Relaxed structures: Mg2SnGeN4

In Mg2SnGeN4, one Sn atom in 4 was replaced by Si, In or Pb. All runs used one cell of 32 atoms, in which the atoms and the lattice relaxed.

Mg2SnGeN4 (Pmn21), relaxed in r2SCAN+rVV10:
{"group": "Pmn2_1", "cell": {"a": 6.519, "b": 5.845, "c": 5.317}, "sites": [["Ge", "2a", 0, 0.3334, 0.9942], ["Mg", "4b", 0.249, 0.8345, 0.0007], ["N", "2a", 0, 0.3305, 0.6448], ["N", "2a", 0, 0.6362, 0.1069], ["N", "4b", 0.2337, 0.1758, 0.1073], ["Sn", "2a", 0, 0.6541, 0.4968]]}

Mg2SnGeN4 (Pmn21), relaxed in HSE06:
{"group": "Pmn2_1", "cell": {"a": 6.52, "b": 5.849, "c": 5.318}, "sites": [["Ge", "2a", 0, 0.3336, 0.9943], ["Mg", "4b", 0.249, 0.8342, 0.0008], ["N", "2a", 0, 0.3318, 0.6452], ["N", "2a", 0, 0.6354, 0.1085], ["N", "4b", 0.2343, 0.1768, 0.1061], ["Sn", "2a", 0, 0.6537, 0.4969]]}

Mg2SnGeN4 (Pmn21), relaxed in r2SCANh:
{"group": "Pmn2_1", "cell": {"a": 6.515, "b": 5.841, "c": 5.312}, "sites": [["Ge", "2a", 0, 0.3334, 0.9942], ["Mg", "4b", 0.249, 0.8343, 0.0008], ["N", "2a", 0, 0.3313, 0.6452], ["N", "2a", 0, 0.6355, 0.1078], ["N", "4b", 0.2339, 0.1766, 0.1065], ["Sn", "2a", 0, 0.6539, 0.4969]]}

Si substituting for Sn in Mg2SnGeN4 (Pmn21), 1 in 4, relaxed in r2SCAN:
32
Lattice="0 -5.8251 5.2698 0 5.8179 5.2619 -6.4315 -0.0036 5.2659" pbc="T T T"
N 0 2.159 1.957
Sn 0 -1.983 2.628
Mg -1.6 0.994 2.617
N 0 3.654 4.447
N -3.194 -1.923 4.525
N 0 -2.095 4.669
N -1.512 0.981 4.702
Mg -4.861 -0.978 5.182
Ge 0 1.945 5.222
Mg -1.57 -0.982 5.332
Sn -3.212 2.004 5.285
Ge 0 -3.811 5.351
N 0 1.97 7.075
N -4.675 -1.005 7.283
N -1.757 4.817 7.279
N -3.242 -3.725 7.356
N -1.488 -1.15 7.45
N -3.189 2.096 7.352
Si 0 -2.051 7.943
Ge -3.164 -1.957 7.94
Mg -1.557 0.928 7.903
Mg -4.831 0.991 7.883
Ge -3.267 3.865 7.936
N -3.238 -1.927 9.791
N -4.957 -4.788 10.007
N -4.919 0.977 9.968
N -1.475 1.033 10.003
Mg -1.57 -0.982 10.448
Mg -4.861 -0.986 10.598
Sn -3.22 2 10.551
N -4.944 -1.154 12.716
Mg -4.875 0.924 13.169

Si substituting for Sn in Mg2SnGeN4 (Pmn21), 1 in 4, relaxed in PBEsol:
32
Lattice="0 -5.8384 5.2752 0 5.8307 5.2667 -6.4308 -0.0039 5.2709" pbc="T T T"
N 0 2.164 1.96
Sn 0 -1.99 2.632
Mg -1.599 0.995 2.619
N -3.193 -1.928 4.531
N 0 3.663 4.451
N 0 -2.098 4.675
N -1.513 0.98 4.706
Mg -4.863 -0.981 5.188
Ge 0 1.953 5.226
Mg -1.571 -0.983 5.34
Sn -3.211 2.009 5.29
Ge 0 -3.818 5.356
N 0 1.975 7.083
N -4.676 -1.005 7.29
N -1.755 4.829 7.285
N -3.242 -3.735 7.362
N -3.188 2.1 7.358
N -1.488 -1.149 7.457
Si 0 -2.055 7.949
Ge -3.165 -1.963 7.947
Mg -1.558 0.929 7.91
Mg -4.832 0.992 7.89
Ge -3.266 3.871 7.942
N -3.238 -1.932 9.801
N -4.955 -4.803 10.017
N -4.918 0.976 9.977
N -1.475 1.031 10.013
Mg -1.568 -0.985 10.459
Mg -4.86 -0.987 10.611
Sn -3.22 2.006 10.561
N -4.943 -1.153 12.728
Mg -4.873 0.925 13.181

Si substituting for Sn in Mg2SnGeN4 (Pmn21), 1 in 4, relaxed in r2SCAN+rVV10:
32
Lattice="0 -5.8152 5.2584 0 5.8077 5.2502 -6.4191 -0.0037 5.2543" pbc="T T T"
N 0 2.154 1.955
Sn 0 -1.979 2.622
Mg -1.597 0.991 2.611
N 0 3.648 4.44
N -3.187 -1.918 4.517
N 0 -2.09 4.661
N -1.509 0.977 4.69
Mg -4.852 -0.975 5.17
Ge 0 1.941 5.21
Ge 0 -3.805 5.34
Mg -1.567 -0.979 5.322
Sn -3.205 1.999 5.273
N 0 1.965 7.061
N -3.237 -3.72 7.342
N -4.666 -1.002 7.265
N -3.182 2.092 7.338
N -1.753 4.81 7.261
N -1.485 -1.147 7.433
Ge -3.159 -1.953 7.923
Si 0 -2.047 7.926
Mg -1.554 0.924 7.885
Mg -4.822 0.987 7.865
Ge -3.26 3.859 7.919
N -3.232 -1.922 9.771
N -4.91 0.973 9.944
N -4.947 -4.782 9.984
N -1.472 1.03 9.98
Mg -1.567 -0.979 10.424
Sn -3.214 1.996 10.527
Mg -4.852 -0.983 10.576
N -4.934 -1.151 12.687
Mg -4.865 0.921 13.14

Si substituting for Sn in Mg2SnGeN4 (Pmn21), 1 in 4, relaxed in HSE06:
32
Lattice="0 -5.8183 5.2596 0 5.8118 5.2524 -6.4204 -0.0033 5.256" pbc="T T T"
N 0 2.157 1.952
Sn 0 -1.983 2.622
Mg -1.599 0.993 2.613
N 0 3.648 4.439
N -3.189 -1.927 4.516
N 0 -2.096 4.654
N -1.513 0.985 4.697
Mg -4.852 -0.976 5.173
Ge 0 1.943 5.21
Ge 0 -3.806 5.34
Mg -1.567 -0.981 5.319
Sn -3.206 2.003 5.276
N 0 1.973 7.06
N -3.237 -3.718 7.336
N -4.671 -1.008 7.276
N -3.183 2.097 7.332
N -1.749 4.807 7.272
N -1.488 -1.151 7.437
Ge -3.159 -1.955 7.925
Si 0 -2.048 7.927
Mg -1.553 0.928 7.888
Mg -4.822 0.99 7.869
Ge -3.261 3.86 7.921
N -3.232 -1.93 9.772
N -4.944 -4.778 9.993
N -4.907 0.982 9.953
N -1.476 1.037 9.99
Mg -1.569 -0.979 10.429
Sn -3.214 2 10.532
Mg -4.854 -0.984 10.575
N -4.933 -1.154 12.693
Mg -4.867 0.925 13.144

Si substituting for Sn in Mg2SnGeN4 (Pmn21), 1 in 4, relaxed in r2SCANh:
32
Lattice="0 -5.8109 5.2538 0 5.804 5.2463 -6.4146 -0.0034 5.25" pbc="T T T"
N 0 2.154 1.95
Sn 0 -1.979 2.619
Mg -1.597 0.991 2.609
N 0 3.643 4.435
N -3.185 -1.921 4.511
N 0 -2.093 4.652
N -1.51 0.982 4.69
Mg -4.848 -0.974 5.165
Ge 0 1.94 5.206
Ge 0 -3.802 5.335
Mg -1.566 -0.979 5.314
Sn -3.203 1.999 5.27
N 0 1.968 7.053
N -3.234 -3.713 7.331
N -4.664 -1.005 7.264
N -3.18 2.094 7.328
N -1.751 4.802 7.26
N -1.486 -1.149 7.429
Ge -3.156 -1.952 7.916
Si 0 -2.046 7.919
Mg -1.552 0.926 7.879
Mg -4.818 0.988 7.859
Ge -3.258 3.856 7.913
N -3.229 -1.925 9.761
N -4.905 0.978 9.94
N -4.942 -4.773 9.98
N -1.472 1.034 9.976
Mg -1.567 -0.978 10.415
Sn -3.211 1.996 10.52
Mg -4.849 -0.982 10.564
N -4.929 -1.153 12.679
Mg -4.862 0.922 13.129

In substituting for Sn in Mg2SnGeN4 (Pmn21), 1 in 4, spin-polarized, relaxed in r2SCAN:
32
Lattice="0 -5.8821 5.3587 0 5.8779 5.354 -6.5145 -0.0021 5.3563" pbc="T T T"
N 0 1.903 1.864
Sn 0 -2.053 2.688
Mg -1.626 0.96 2.687
N -3.265 -1.954 4.57
N 0 -2.157 4.77
N -1.52 1.035 4.781
N 0 3.732 4.851
Ge 0 -3.932 5.381
Mg -4.895 -0.965 5.372
Mg -1.626 -0.972 5.368
Sn -3.254 2.035 5.37
Ge 0 1.963 5.397
N 0 1.921 7.267
N -1.799 -0.999 7.432
N -3.269 2.149 7.45
N -3.246 -3.731 7.452
N -4.794 -1.045 7.475
N -1.721 4.835 7.472
Mg -4.889 0.957 8.043
Mg -1.647 0.952 8.034
In 0 -2.01 8.051
Ge -3.249 -1.946 8.056
Ge -3.265 3.934 8.053
N -3.25 -1.956 9.926
N -4.981 -4.851 10.132
N -4.994 1.033 10.138
N -1.533 1.029 10.13
Mg -4.889 -0.974 10.724
Mg -1.619 -0.968 10.728
Sn -3.26 2.033 10.726
N -4.715 -1.001 12.789
Mg -4.867 0.949 13.39

In substituting for Sn in Mg2SnGeN4 (Pmn21), 1 in 4, spin-polarized, relaxed in PBEsol:
32
Lattice="0 -5.895 5.3565 0 5.8905 5.3516 -6.5139 -0.0022 5.354" pbc="T T T"
N 0 1.91 1.87
Sn 0 -2.056 2.684
Mg -1.626 0.965 2.682
N -3.261 -1.959 4.57
N 0 -2.16 4.766
N -1.521 1.033 4.78
N 0 3.743 4.847
Ge 0 -3.938 5.383
Mg -4.895 -0.968 5.365
Mg -1.623 -0.973 5.367
Sn -3.254 2.04 5.367
Ge 0 1.972 5.391
N 0 1.927 7.265
N -3.251 -3.741 7.45
N -1.794 -1.003 7.434
N -3.263 2.152 7.447
N -4.794 -1.043 7.47
N -1.72 4.85 7.467
Ge -3.251 -1.955 8.05
In 0 -2.022 8.049
Mg -4.888 0.963 8.036
Mg -1.646 0.953 8.03
Ge -3.263 3.938 8.047
N -3.253 -1.961 9.924
N -4.98 -4.864 10.129
N -4.993 1.031 10.134
N -1.534 1.029 10.126
Mg -4.891 -0.975 10.721
Mg -1.619 -0.97 10.719
Sn -3.26 2.037 10.721
N -4.72 -1.005 12.788
Mg -4.868 0.951 13.384

In substituting for Sn in Mg2SnGeN4 (Pmn21), 1 in 4, spin-polarized, relaxed in r2SCAN+rVV10:
32
Lattice="0 -5.8719 5.3474 0 5.8671 5.3421 -6.5002 -0.0024 5.3447" pbc="T T T"
N 0 1.9 1.862
Sn 0 -2.049 2.682
Mg -1.622 0.956 2.681
N -3.258 -1.949 4.562
N 0 -2.152 4.761
N -1.517 1.031 4.77
N 0 3.727 4.843
Ge 0 -3.925 5.369
Mg -4.884 -0.962 5.36
Mg -1.621 -0.969 5.356
Sn -3.247 2.031 5.358
Ge 0 1.959 5.385
N 0 1.915 7.252
N -3.238 -3.726 7.438
N -1.795 -0.997 7.414
N -3.262 2.144 7.435
N -4.783 -1.042 7.457
N -1.717 4.827 7.454
In 0 -2.005 8.035
Ge -3.242 -1.943 8.039
Mg -1.644 0.948 8.016
Mg -4.878 0.953 8.026
Ge -3.258 3.927 8.036
N -3.242 -1.951 9.906
N -4.971 -4.844 10.109
N -4.984 1.029 10.114
N -1.53 1.026 10.107
Mg -4.879 -0.972 10.7
Mg -1.616 -0.965 10.705
Sn -3.253 2.028 10.703
N -4.705 -0.999 12.759
Mg -4.856 0.946 13.361

In substituting for Sn in Mg2SnGeN4 (Pmn21), 1 in 4, spin-polarized, relaxed in HSE06:
32
Lattice="0 -5.8823 5.3604 0 5.8596 5.3355 -6.5134 -0.0113 5.3479" pbc="T T T"
N 0 1.938 1.819
Sn 0 -2.054 2.672
Mg -1.648 0.908 2.716
N -3.255 -1.963 4.569
N 0 -2.154 4.744
N -1.522 1.026 4.785
N 0 3.722 4.851
Ge 0 -3.919 5.294
Mg -4.892 -0.994 5.359
Mg -1.624 -0.991 5.365
Sn -3.252 2.033 5.355
Ge 0 1.966 5.39
N 0 1.906 7.258
N -3.196 -3.74 7.439
N -1.797 -1.011 7.431
N -3.318 2.13 7.427
N -4.791 -1.071 7.465
N -1.722 4.8 7.452
Mg -1.659 0.949 8.001
Ge -3.271 3.913 8.043
Ge -3.242 -1.958 8.056
In 0 -1.956 8.085
Mg -4.866 0.897 8.064
N -3.259 -1.974 9.917
N -4.976 -4.858 10.132
N -4.991 1.014 10.133
N -1.537 1.012 10.119
Mg -4.89 -1.002 10.713
Mg -1.621 -1.005 10.707
Sn -3.262 2.021 10.703
N -4.717 -1.022 12.779
Mg -4.854 0.937 13.349

In substituting for Sn in Mg2SnGeN4 (Pmn21), 1 in 4, spin-polarized, relaxed in r2SCANh:
32
Lattice="0 -5.8731 5.353 0 5.8521 5.33 -6.5063 -0.0105 5.3415" pbc="T T T"
N 0 1.928 1.821
Sn 0 -2.05 2.67
Mg -1.642 0.911 2.708
N -3.252 -1.956 4.563
N 0 -2.15 4.744
N -1.518 1.024 4.776
N 0 3.717 4.848
Ge 0 -3.914 5.298
Sn -3.247 2.03 5.349
Mg -4.887 -0.99 5.352
Mg -1.622 -0.987 5.357
Ge 0 1.962 5.384
N 0 1.901 7.248
N -3.197 -3.734 7.434
N -1.797 -1.007 7.419
N -3.309 2.128 7.422
N -1.722 4.796 7.442
N -4.784 -1.067 7.454
Ge -3.24 -1.952 8.046
Mg -4.864 0.901 8.05
Mg -1.656 0.947 7.994
Ge -3.267 3.91 8.035
In 0 -1.959 8.071
N -3.255 -1.966 9.904
N -4.973 -4.851 10.117
N -4.989 1.014 10.118
N -1.533 1.012 10.106
Mg -4.885 -0.997 10.699
Mg -1.619 -1 10.694
Sn -3.259 2.019 10.69
N -4.709 -1.018 12.76
Mg -4.851 0.936 13.336

Pb substituting for Sn in Mg2SnGeN4 (Pmn21), 1 in 4, relaxed in r2SCAN:
32
Lattice="0 -5.8625 5.3516 0 5.8639 5.3532 -6.5638 0.0007 5.3524" pbc="T T T"
N 0 1.865 1.869
Sn 0 -2.04 2.692
Mg -1.652 0.968 2.677
N -3.293 -1.942 4.567
N 0 -2.143 4.777
N -1.53 1.042 4.777
N 0 3.742 4.885
Mg -1.642 -0.972 5.323
Ge 0 -3.923 5.365
Mg -4.917 -0.966 5.377
Ge 0 1.946 5.406
Sn -3.28 2.03 5.37
N 0 1.919 7.269
N -3.275 -3.723 7.447
N -1.834 -0.987 7.409
N -3.288 2.14 7.448
N -4.829 -1.037 7.475
N -1.735 4.826 7.476
Pb 0 -2.009 8.05
Mg -4.911 0.969 8.03
Mg -1.664 0.983 8.027
Ge -3.299 -1.954 8.058
Ge -3.265 3.909 8.059
N -3.271 -1.942 9.919
N -5.021 -4.833 10.122
N -5.034 1.043 10.13
N -1.543 1.03 10.123
Mg -4.922 -0.972 10.675
Mg -1.647 -0.965 10.729
Sn -3.284 2.031 10.722
N -4.73 -0.986 12.762
Mg -4.9 0.984 13.379

Pb substituting for Sn in Mg2SnGeN4 (Pmn21), 1 in 4, relaxed in PBEsol:
32
Lattice="0 -5.8744 5.3546 0 5.8763 5.3567 -6.5614 0.001 5.3557" pbc="T T T"
N 0 1.873 1.872
Sn 0 -2.045 2.693
Mg -1.652 0.97 2.68
N -3.291 -1.947 4.571
N 0 -2.145 4.778
N -1.531 1.041 4.78
N 0 3.751 4.885
Mg -1.64 -0.974 5.326
Ge 0 -3.928 5.368
Mg -4.915 -0.967 5.38
Sn -3.279 2.036 5.373
Ge 0 1.953 5.408
N 0 1.925 7.275
N -1.829 -0.987 7.415
N -3.274 -3.732 7.451
N -4.828 -1.036 7.479
N -3.287 2.143 7.452
N -1.734 4.84 7.48
Mg -4.909 0.971 8.035
Mg -1.663 0.985 8.032
Ge -3.297 -1.961 8.062
Pb 0 -2.015 8.055
Ge -3.265 3.915 8.063
N -3.27 -1.946 9.927
N -5.018 -4.845 10.128
N -5.03 1.042 10.136
N -1.544 1.03 10.129
Mg -4.921 -0.973 10.682
Mg -1.646 -0.966 10.736
Sn -3.282 2.037 10.729
N -4.732 -0.986 12.77
Mg -4.898 0.986 13.388

Pb substituting for Sn in Mg2SnGeN4 (Pmn21), 1 in 4, relaxed in r2SCAN+rVV10:
32
Lattice="0 -5.8508 5.3392 0 5.8524 5.3409 -6.5502 0.0008 5.3401" pbc="T T T"
N 0 1.861 1.866
Sn 0 -2.035 2.685
Mg -1.649 0.965 2.671
N -3.286 -1.937 4.558
N 0 -2.137 4.767
N -1.527 1.039 4.764
N 0 3.736 4.876
Mg -1.638 -0.969 5.31
Ge 0 -3.916 5.353
Mg -4.907 -0.962 5.365
Ge 0 1.941 5.393
Sn -3.273 2.026 5.357
N 0 1.913 7.254
N -3.269 -3.717 7.432
N -1.829 -0.984 7.39
N -3.282 2.134 7.433
N -4.818 -1.033 7.457
N -1.732 4.818 7.457
Pb 0 -2.004 8.032
Ge -3.291 -1.95 8.039
Mg -4.901 0.966 8.011
Mg -1.66 0.979 8.008
Ge -3.259 3.902 8.04
N -3.264 -1.936 9.898
N -5.011 -4.825 10.097
N -5.023 1.04 10.105
N -1.54 1.027 10.098
Mg -4.912 -0.968 10.65
Mg -1.643 -0.961 10.705
Sn -3.277 2.026 10.697
N -4.721 -0.983 12.73
Mg -4.89 0.98 13.348

Pb substituting for Sn in Mg2SnGeN4 (Pmn21), 1 in 4, relaxed in HSE06:
32
Lattice="0 -5.8557 5.3383 0 5.8568 5.3396 -6.5488 0.0006 5.339" pbc="T T T"
N 0 1.875 1.866
Sn 0 -2.038 2.685
Mg -1.648 0.967 2.67
N -3.284 -1.946 4.556
N 0 -2.143 4.758
N -1.531 1.045 4.771
N 0 3.733 4.855
Mg -1.638 -0.971 5.312
Ge 0 -3.917 5.352
Mg -4.907 -0.965 5.361
Ge 0 1.946 5.39
Sn -3.273 2.029 5.355
N 0 1.925 7.249
N -3.268 -3.716 7.422
N -1.816 -0.995 7.401
N -3.281 2.14 7.423
N -4.82 -1.04 7.46
N -1.728 4.816 7.46
Ge -3.29 -1.953 8.037
Pb 0 -2.011 8.028
Mg -4.901 0.967 8.009
Mg -1.659 0.981 8.005
Ge -3.259 3.903 8.038
N -3.265 -1.945 9.895
N -5.006 -4.823 10.102
N -5.018 1.046 10.11
N -1.543 1.034 10.103
Mg -4.911 -0.97 10.651
Mg -1.642 -0.965 10.7
Sn -3.276 2.03 10.694
N -4.733 -0.994 12.74
Mg -4.89 0.981 13.344

Pb substituting for Sn in Mg2SnGeN4 (Pmn21), 1 in 4, relaxed in r2SCANh:
32
Lattice="0 -5.8477 5.3343 0 5.8489 5.3356 -6.5443 0.0006 5.3349" pbc="T T T"
N 0 1.866 1.863
Sn 0 -2.035 2.683
Mg -1.647 0.965 2.668
N -3.283 -1.94 4.552
N 0 -2.14 4.759
N -1.527 1.043 4.764
N 0 3.729 4.862
Ge 0 -3.913 5.348
Mg -1.637 -0.969 5.306
Mg -4.903 -0.963 5.358
Ge 0 1.941 5.388
Sn -3.27 2.025 5.352
N 0 1.918 7.244
N -3.266 -3.711 7.42
N -1.823 -0.99 7.39
N -3.278 2.137 7.421
N -4.815 -1.038 7.453
N -1.729 4.811 7.453
Pb 0 -2.005 8.023
Ge -3.288 -1.949 8.032
Mg -4.897 0.966 8.003
Mg -1.658 0.979 7.999
Ge -3.256 3.899 8.032
N -3.262 -1.94 9.887
N -5.005 -4.818 10.092
N -5.017 1.043 10.099
N -1.54 1.03 10.092
Mg -4.908 -0.969 10.641
Mg -1.641 -0.962 10.693
Sn -3.274 2.026 10.687
N -4.722 -0.989 12.725
Mg -4.886 0.98 13.334
